Relaxed structures: TaNbB2

Films of TaNbB2 with (010) faces were cut to different thicknesses. Each has the bulk's composition, and bare surfaces. Indices refer to the conventional cell of the ordered crystal (Amm2). The in-plane lattice was held at the bulk's, and all atoms relaxed.

The (010) surface of TaNbB2 (Amm2), 4.9 Å film, relaxed in PBEsol (GPAW):
12
Lattice="8.6644 0 0 0 3.1468 0 0 0 16.2699" pbc="T T F"
B 0.413 0 6.626
Ta 3.144 0 6.599
Nb 5.509 1.573 6.571
B 8.246 1.573 6.635
B 4.886 0 8.135
Ta 7.338 0 8.135
Nb 1.331 1.573 8.135
B 3.807 1.573 8.135
B 0.413 0 9.644
B 8.246 1.573 9.635
Ta 3.144 0 9.671
Nb 5.509 1.573 9.699

The (010) surface of TaNbB2 (Amm2), 6.5 Å film, relaxed in PBEsol (GPAW):
16
Lattice="8.6644 0 0 0 3.1468 0 0 0 17.9049" pbc="T T F"
B 0.417 0 6.551
Ta 3.161 0 6.646
Nb 5.485 1.573 6.621
B 8.253 1.573 6.556
Ta 7.372 0 8.059
Nb 1.297 1.573 8.063
B 4.854 0 8.214
B 3.818 1.573 8.223
B 0.522 0 9.691
B 8.15 1.573 9.682
Ta 3.04 0 9.845
Nb 5.629 1.573 9.841
Ta 7.494 0 11.259
Nb 1.152 1.573 11.283
B 3.92 1.573 11.349
B 4.75 0 11.354

The (010) surface of TaNbB2 (Amm2), 8.2 Å film, relaxed in PBEsol (GPAW):
20
Lattice="8.6644 0 0 0 3.1468 0 0 0 19.5398" pbc="T T F"
B 0.426 0 6.615
Ta 3.146 0 6.601
Nb 5.496 1.573 6.57
B 8.24 1.573 6.623
B 4.855 0 8.145
Ta 7.365 0 8.108
Nb 1.299 1.573 8.106
B 3.826 1.573 8.156
B 0.496 0 9.77
Ta 3.09 0 9.77
Nb 5.586 1.573 9.77
B 8.164 1.573 9.77
B 4.855 0 11.394
Ta 7.365 0 11.432
Nb 1.299 1.573 11.433
B 3.826 1.573 11.384
B 0.426 0 12.924
Ta 3.146 0 12.939
B 8.24 1.573 12.917
Nb 5.496 1.573 12.97

The (010) surface of TaNbB2 (Amm2), 9.8 Å film, relaxed in PBEsol (GPAW):
24
Lattice="8.6644 0 0 0 3.1468 0 0 0 21.1748" pbc="T T F"
B 0.417 0 6.588
Ta 3.159 0 6.623
Nb 5.487 1.573 6.598
B 8.242 1.573 6.595
Ta 7.359 0 8.079
Nb 1.306 1.573 8.073
B 4.858 0 8.179
B 3.819 1.573 8.188
B 0.503 0 9.728
B 8.165 1.573 9.729
Ta 3.08 0 9.803
Nb 5.592 1.573 9.802
B 4.835 0 11.447
Ta 7.412 0 11.372
Nb 1.26 1.573 11.373
B 3.833 1.573 11.446
B 0.526 0 12.996
B 8.151 1.573 12.987
Ta 3.026 0 13.096
Nb 5.638 1.573 13.102
B 4.749 0 14.587
Ta 7.491 0 14.552
Nb 1.155 1.573 14.577
B 3.909 1.573 14.58
